Relaxed structures: SiO2

One point defect at a time was put into SiO2: O vacancy (site 1 of 8); O vacancy (site 5 of 8); H interstitial. The perfect cell has 24 atoms. Its lattice was held, and the atoms relaxed.

A neutral O vacancy (site 5 of 8) in SiO2 (P1), 24-atom cell, relaxed in PBEsol (VASP):
23
Lattice="3.0855 -3.4911 -6.0432 -3.4092 3.4377 -6.0237 3.3815 6.9626 0.0155" pbc="T T T"
Si 2.202 6.435 -10.524
O 3.442 5.982 -9.568
Si -1.369 2.208 -9.122
Si 3.32 2.261 -8.944
O 0.54 4.459 -8.218
O -0.119 1.929 -8.091
O 5.283 4.602 -8.077
Si 1.102 2.976 -7.695
O 1.188 3.083 -6.05
O 6.169 3.178 -6.009
O 4.367 1.947 -4.577
O -0.599 1.916 -4.473
Si 0.67 2.965 -4.488
O 2.542 -0.049 -4.128
O 5.058 4.403 -3.92
O 0.789 6.95 -3.924
O 0.149 4.38 -3.816
Si 3.186 1.372 -3.619
O 1.941 2.437 -3.586
Si 1.545 8.363 -3.516
O 0.682 -0.773 -2.336
O 1.462 5.575 -1.803
Si 2.709 6.612 -1.534

A neutral H interstitial in SiO2 (P1), 24-atom cell, spin-polarized, relaxed in PBEsol (VASP):
25
Lattice="3.0855 -3.4911 -6.0432 -3.4092 3.4377 -6.0237 3.3815 6.9626 0.0155" pbc="T T T"
Si 2.209 6.411 -10.502
O 3.452 5.898 -9.589
Si -1.374 2.218 -9.108
O 2.219 2.778 -8.403
O 0.297 4.569 -8.064
O 5.234 4.582 -8.064
O -0.247 1.975 -7.947
Si 0.874 3.107 -7.579
H -1.774 6.157 -6.319
O 1.191 3.137 -6
O 6.134 3.148 -6.004
O -0.565 1.91 -4.479
O 4.372 1.93 -4.483
Si 0.677 2.957 -4.475
O 2.602 -0.061 -4.106
O 1.048 6.88 -4.088
O 0.161 4.372 -3.879
O 5.106 4.391 -3.886
Si 3.151 1.388 -3.564
O 1.923 2.448 -3.565
Si 1.595 8.33 -3.545
Si 0.477 5.725 -3.065
O 0.689 -0.681 -2.382
O 1.605 5.479 -1.905
Si 2.728 6.612 -1.538
